Relaxed structures: In5Ga3Se5S3

One point defect at a time was put into In5Ga3Se5S3: Ga vacancy (site 1 of 3); Se vacancy (site 4 of 5); Se-on-In antisite (site 5 of 5). The perfect cell has 32 atoms. Its lattice was held, and the atoms relaxed.

In5Ga3Se5S3 (P1), relaxed in PBE+D3(BJ) (GPAW):
32
Lattice="0 -7.7336 0 1.3265 3.8668 -6.5825 15.238 -1.9334 6.4741" pbc="T T T"
In 3.69 -1.933 -4.92
In 3.69 1.934 -4.92
In 6.38 -1.936 -4.372
In 6.38 1.931 -4.372
S 2.36 -3.867 -3.97
S 2.36 0 -3.97
S 7.252 -3.87 -2.993
S 7.252 -0.003 -2.993
Ga 3.189 -3.868 -1.742
Ga 3.189 -0.001 -1.742
Ga 5.635 -3.87 -1.249
Ga 5.635 -0.003 -1.249
Se 1.813 -5.803 -0.936
Se 1.813 -1.936 -0.936
Se 9.761 -3.864 -0.36
Se 9.761 0.003 -0.36
Se 6.58 -5.804 0.039
Se 6.58 -1.938 0.039
Se 15.058 -3.867 0.646
Se 15.058 -0.001 0.646
In 10.828 -5.798 1.034
In 10.828 -1.931 1.034
In 13.529 -5.801 1.594
In 13.529 -1.934 1.594
Se 9.138 -5.796 3.023
Se 9.138 -1.929 3.023
S 14.093 -5.797 4.082
S 14.093 -1.931 4.082
In 10.311 -7.73 4.37
In 10.311 -3.864 4.37
Ga 12.898 -7.732 4.887
Ga 12.898 -3.865 4.887

A neutral Ga vacancy (site 1 of 3) in In5Ga3Se5S3 (P1), 32-atom cell, spin-polarized, relaxed in PBE+D3(BJ) (GPAW):
31
Lattice="0 -7.7336 0 1.3265 3.8668 -6.5825 15.238 -1.9334 6.4741" pbc="T T T"
In 3.646 -1.934 -4.979
In 3.627 1.938 -4.966
In 6.343 -1.939 -4.416
In 6.329 1.938 -4.416
S 2.298 -3.854 -4.023
S 2.309 -0.009 -4.018
S 7.225 -3.87 -3.034
S 7.22 0.001 -3.045
In 11.583 0.004 -2.042
Ga 3.125 -3.872 -1.792
Ga 3.139 0.004 -1.786
Ga 5.587 -3.87 -1.302
Ga 5.605 0 -1.292
Se 1.737 -5.805 -0.988
Se 1.756 -1.932 -0.984
Se 10.254 -3.869 -0.454
Se 9.579 0 -0.321
Se 6.547 -5.791 -0.005
Se 6.538 -1.946 -0.003
Se 14.558 -3.868 0.287
Se 15.09 -0.006 0.646
In 10.768 -5.869 1.073
In 10.758 -1.871 1.074
In 13.51 -5.853 1.597
In 13.506 -1.888 1.599
Se 9.563 -6.057 3.343
Se 9.564 -1.667 3.346
S 13.672 -5.902 4.082
S 13.668 -1.823 4.082
In 11.499 -7.727 4.63
Ga 12.844 -3.864 4.906

A neutral Se vacancy (site 4 of 5) in In5Ga3Se5S3 (P1), 32-atom cell, relaxed in PBE+D3(BJ) (GPAW):
31
Lattice="0 -7.7336 0 1.3265 3.8668 -6.5825 15.238 -1.9334 6.4741" pbc="T T T"
In 3.643 1.939 -4.868
In 4.059 -1.922 -4.461
In 6.355 1.933 -4.397
S 2.33 -3.84 -3.973
S 2.324 -0.01 -3.97
S 7.324 -3.947 -2.974
S 7.328 0.08 -2.975
In 11.587 -3.87 -2.172
In 11.59 0.002 -2.169
Ga 3.042 -3.894 -1.739
Ga 5.485 -3.442 -1.713
Ga 5.484 -0.429 -1.722
Ga 3.044 0.041 -1.738
Se 1.759 -1.926 -0.889
Se 1.949 -5.794 -0.627
Se 9.713 -3.881 -0.314
Se 9.714 0.011 -0.315
Se 6.561 -1.934 -0.034
Se 15.039 -3.871 0.675
Se 15.031 -0.011 0.681
In 10.826 -5.802 1.067
In 10.798 -1.935 1.057
In 13.522 -5.803 1.635
In 13.5 -1.946 1.621
In 5.76 -5.801 1.789
Se 9.106 -5.798 3.04
Se 9.109 -1.934 3.046
S 14.056 -5.806 4.126
S 14.043 -1.936 4.114
Ga 12.853 -7.737 4.927
Ga 12.857 -3.873 4.928

A neutral Se-on-In antisite (site 5 of 5) in In5Ga3Se5S3 (P1), 32-atom cell, spin-polarized, relaxed in PBE+D3(BJ) (GPAW):
32
Lattice="0 -7.7336 0 1.3265 3.8668 -6.5825 15.238 -1.9334 6.4741" pbc="T T T"
In 3.653 -1.998 -4.905
In 3.629 1.834 -4.912
In 6.346 -2.001 -4.384
In 6.312 1.791 -4.385
S 2.339 -3.944 -3.952
S 2.301 -0.085 -3.945
S 7.147 -3.983 -3.043
S 7.245 -0.098 -2.976
In 11.708 -4.137 -2.124
In 11.609 0.062 -2.15
Ga 3.149 -3.942 -1.718
Ga 3.16 -0.074 -1.727
Ga 5.594 -3.946 -1.246
Se 9.568 -3.031 -1.173
Ga 5.617 -0.068 -1.242
Se 1.775 -5.879 -0.921
Se 1.769 -2.006 -0.928
Se 9.849 0.384 -0.253
Se 6.566 -5.861 0.042
Se 6.535 -2.011 0.049
Se 15.069 -3.868 0.737
Se 14.99 -0.017 0.712
In 10.737 -1.851 0.85
Se 11.179 -5.168 1.134
In 13.401 -1.973 1.593
In 13.619 -5.802 1.765
Se 9.117 -2.001 2.904
Se 9.585 -5.89 2.999
S 14.125 -1.998 4.066
S 14.016 -5.856 4.228
Ga 12.847 -3.84 4.939
Ga 12.935 -7.878 4.988
